Relaxed structures: Ga6AlAs4Sb3

One point defect at a time was put into Ga6AlAs4Sb3: Ga vacancy (site 6 of 6); Al-on-Sb antisite (site 2 of 3); Sb vacancy (site 3 of 3). The perfect cell has 42 atoms. Its lattice was held, and the atoms relaxed.

Ga6AlAs4Sb3 (Cm), relaxed in PBEsol:
{"group": "Cm", "cell": {"a": 7.182, "b": 4.147, "c": 23.791, "beta": 95.78}, "sites": [["Al", "2a", 0.073, 0.5, 0.7193], ["As", "2a", 0.0385, 0.5, 0.6153], ["As", "2a", 0.2502, 0, 0.7508], ["As", "2a", 0.3916, 0, 0.175], ["As", "2a", 0.4623, 0.5, 0.8871], ["Ga", "2a", 0.1435, 0, 0.4305], ["Ga", "2a", 0.2142, 0.5, 0.1429], ["Ga", "2a", 0.285, 0, 0.855], ["Ga", "2a", 0.3612, 0.5, 0.5832], ["Ga", "2a", 0.4261, 0, 0.2783], ["Ga", "2a", 0.4968, 0.5, 0.9903], ["Sb", "2a", 0.1066, 0, 0.3196], ["Sb", "2a", 0.1771, 0.5, 0.0313], ["Sb", "2a", 0.3238, 0.5, 0.4715]]}

A neutral Ga vacancy (site 6 of 6) in Ga6AlAs4Sb3 (Cm), 42-atom cell, relaxed in PBEsol:
41
Lattice="6.2198 -3.591 0 6.2198 3.5911 0 2.0732 1.197 23.6704" pbc="T T T"
Sb 2.072 1.196 0.783
Sb 10.364 1.196 0.783
Sb 6.218 1.196 1.452
Ga 2.074 1.196 3.443
Ga 10.366 1.198 3.443
As 6.221 -1.094 3.949
As 4.236 2.343 3.949
As 8.202 2.342 3.951
Ga 6.22 -1.186 6.372
Ga 4.156 2.389 6.372
Ga 8.284 2.389 6.374
Sb 4.151 0.003 7.462
Sb 8.289 0.002 7.462
Sb 6.219 3.587 7.462
Ga 4.144 -0.001 10.1
Ga 8.298 -0.002 10.1
Ga 12.44 0.006 10.1
Sb 2.074 1.196 11.119
Sb 6.222 1.198 11.107
Sb 10.366 1.199 11.119
Ga 2.074 1.195 13.791
Ga 6.222 1.198 13.781
Ga 10.365 1.198 13.791
As 6.22 -1.196 14.558
As 4.148 2.394 14.558
As 8.292 2.394 14.571
Al 6.22 -1.196 17.043
Al 4.148 2.394 17.043
Al 8.293 2.394 17.062
As 4.154 0.004 17.817
As 8.294 -0.008 17.817
As 12.433 0.005 17.817
Ga 4.15 0.001 20.309
Ga 8.293 -0.005 20.309
Ga 12.436 0.002 20.309
As 2.073 1.17 21.093
As 6.242 1.21 21.092
As 10.343 1.209 21.093
Ga 6.378 1.288 23.563
Ga 10.205 1.288 23.563
Ga 8.291 4.603 23.563

A neutral Al-on-Sb antisite (site 2 of 3) in Ga6AlAs4Sb3 (Cm), 42-atom cell, relaxed in PBEsol:
42
Lattice="6.2198 -3.591 0 6.2198 3.5911 0 2.0732 1.197 23.6704" pbc="T T T"
Sb 2.074 1.195 0.739
Sb 6.219 1.197 0.739
Sb 10.365 1.198 0.739
Ga 2.086 1.189 3.383
Ga 6.207 1.19 3.383
Ga 10.366 1.212 3.383
As 6.228 -1.201 4.142
As 10.367 -1.188 4.142
As 8.285 2.39 4.142
Ga 6.081 -1.117 6.581
Ga 4.146 2.234 6.581
Ga 8.432 2.474 6.581
Sb 8.293 0 7.547
Sb 6.219 3.591 7.547
Al 4.146 0 7.694
Ga 4.147 0 10.121
Ga 8.293 0 10.186
Ga 6.22 3.591 10.186
Sb 2.091 1.187 11.185
Sb 6.203 1.187 11.185
Sb 10.367 1.217 11.185
Ga 8.282 -2.388 13.819
Ga 6.231 1.203 13.819
Ga 10.366 1.184 13.819
As 6.212 -1.193 14.576
As 4.147 2.385 14.576
As 8.301 2.398 14.576
Al 6.218 -1.195 17.028
Al 4.147 2.392 17.028
Al 8.296 2.396 17.028
As 4.147 0 17.775
As 8.294 0 17.767
As 6.22 3.592 17.767
Ga 4.146 0 20.23
Ga 8.293 0 20.224
Ga 6.219 3.591 20.224
As 8.292 -2.394 20.985
As 6.22 1.197 20.981
As 10.366 1.196 20.985
Ga 8.291 -2.394 23.419
Ga 6.22 1.197 23.414
Ga 10.366 1.196 23.419

A neutral Sb vacancy (site 3 of 3) in Ga6AlAs4Sb3 (Cm), 42-atom cell, spin-polarized, relaxed in PBEsol:
41
Lattice="6.2198 -3.591 0 6.2198 3.5911 0 2.0732 1.197 23.6704" pbc="T T T"
Sb 2.074 1.186 0.558
Sb 10.355 1.201 0.558
Ga 2.08 1.198 3.181
Ga 10.37 1.202 3.181
Ga 6.228 1.202 3.653
As 6.226 -1.23 4.051
As 10.341 -1.175 4.052
As 8.332 2.416 4.059
Ga 6.222 -1.19 6.523
Ga 4.154 2.393 6.524
Ga 8.291 2.393 6.53
Sb 4.149 0.002 7.516
Sb 8.297 -0.001 7.516
Sb 12.441 0.003 7.516
Ga 4.146 0 10.163
Ga 8.297 -0.002 10.163
Ga 12.44 0.005 10.163
Sb 2.075 1.196 11.148
Sb 6.222 1.199 11.139
Sb 10.366 1.199 11.148
Ga 2.074 1.195 13.814
Ga 6.223 1.199 13.809
Ga 10.365 1.199 13.814
As 6.22 -1.196 14.574
As 4.148 2.394 14.574
As 8.293 2.394 14.593
Al 6.219 -1.196 17.055
Al 4.147 2.393 17.055
Al 8.292 2.394 17.083
As 4.157 0.006 17.817
As 8.293 -0.014 17.813
As 12.427 0.007 17.814
Ga 4.129 -0.01 20.306
Ga 8.293 0.013 20.302
Ga 6.231 3.584 20.302
As 2.07 1.168 21.103
As 6.243 1.21 21.094
As 10.339 1.209 21.103
Ga 6.701 1.473 23.565
Ga 9.867 1.465 23.577
Ga 8.277 4.224 23.577
